Computed properties of SrAg2ZrS4 (Cmm2)

This crystal was modelled from BaAg2ZrTe4 (Cmm2; itself made from DyAgTe2 by substitution) by replacing Ba by Sr, then replacing Te by S.

Method
We optimised the atoms and lattice with plane-wave PBE in our DFT code, keeping the symmetry. We then ran the hybrid HSE06 (VASP) on the result. For comparison we relaxed it with r2SCAN (our DFT code).

Computing times, on virtual CPUs of a shared Intel Xeon (Granite Rapids) server
Method | k-points | One run
PBE (our DFT code) | 4×4×5 | 27 s on 1 CPU
r2SCAN (our DFT code) | 4×4×5 | 52 s on 1 CPU
HSE06 (VASP) | 2×2×3 | not given
One run is the wall time to compute the 8-atom cell from scratch, at fixed geometry with those k-points, plus any analysis of its bands, orbitals and charges, which differs between methods.

The cell's proportions changed by 36% as it relaxed. The formation energy's elemental references include the S8 molecule.

Structure
Orthorhombic, Cmm2 (No. 35), with a = 9.097 Å, b = 9.478 Å, c = 4.200 Å
Zr 2a (0, 0, 0.848)
Ag 4c (1/4, 1/4, 0.979)
S 4e (0, 0.186, 0.264), 4d (0.271, 0, 0.718)
Sr 2b (0, 1/2, 0.229)

Stability
At 0 K, PBE finds no imaginary vibration at the zone centre.

Properties
Property | PBE | HSE06 | r2SCAN
Band gap (eV) | 1.11 | 1.97 | 1.07
Formation energy (eV/atom) | −1.116 | n/a | −1.322
Volume per atom (Å³) | 22.63 | n/a | 22.17
Bulk modulus (GPa) | 42 | n/a | 57
Harmonic-mean electron mass (m_e) | 0.568 | n/a | 0.635
Harmonic-mean hole mass (m_e) | n/a | n/a | 0.80
Shear modulus (GPa) | 20 | n/a | 25
Highest TO phonon at Γ (cm⁻¹) | 341 | n/a | 347

In PBE the gap is direct; the valence edge is mainly S p and Ag d; the conduction edge is mainly Zr d. The machine-learned potential PET-OMat-S+D3(BJ) has no result, as it relaxes the parent to another structure.